Computed properties of Sc2InGa2N5 (Cm)

Sc2InGa2N5 was modelled from Sc2InAl2N5 (Cm; itself made from ScN by substitution) by replacing Al by Ga.

The DFT code relaxed the cell in PBE, with the DFT code's soft PAW datasets, plane waves to 420 eV, Gaussian smearing of 0.02 eV. That geometry also served for the hybrid PBE0. A copy was also relaxed with the machine-learned potential PET-OMAD-S+D3(BJ).

Computing times, on virtual CPUs of a shared Intel Xeon (Granite Rapids) server
Method | k-points | One run
PBE | 9×9×9 | 2.3 min on 2 CPUs
r2SCAN+D3(BJ) | 9×9×9 | 5.1 min on 1 CPU
PBE0 | 5×5×5 | 2.6 min on 4 CPUs
PET-OMAD-S+D3(BJ) | n/a | under 1 s on 1 CPU
One run is the wall time to compute the 10-atom cell from scratch, at fixed geometry with those k-points, plus any analysis of its bands, orbitals and charges, which differs between methods.

The crystal is monoclinic, Cm (No. 8), with a = 10.337 Å, b = 3.148 Å, c = 7.782 Å, β = 117.5°. Its sites are N 2a (0.1954, 0, 0.287), 2a (0.7891, 0, 0.708), 2a (0.3965, 0, 0.097), 2a (0.9869, 0, 0.472), 2a (0.6087, 0, 0.901); Ga 2a (0.2166, 0, 0.829), 2a (0.8025, 0, 0.203); Sc 2a (0.0038, 0, 0.002), 2a (0.5993, 0, 0.403); In 2a (0.4014, 0, 0.598).

Property | Method and value
Band gap (eV) | PBE gives 1.68, PBE0 gives 3.46
Formation energy (eV/atom) | PBE gives −0.626, PET-OMAD-S+D3(BJ) gives −0.948
Volume per atom (Å³) | PBE gives 11.23, PET-OMAD-S+D3(BJ) gives 10.58
Bulk modulus (GPa) | PET-OMAD-S+D3(BJ) gives 196
Harmonic-mean electron mass (m_e) | PBE gives 0.203
Harmonic-mean hole mass (m_e) | PBE gives 0.50

In PBE the gap is indirect; the valence edge is mainly N p; the conduction edge is mainly N s and Ga s.

At 0 K, PET-OMAD-S+D3(BJ) finds no imaginary vibration in a supercell of 80 atoms.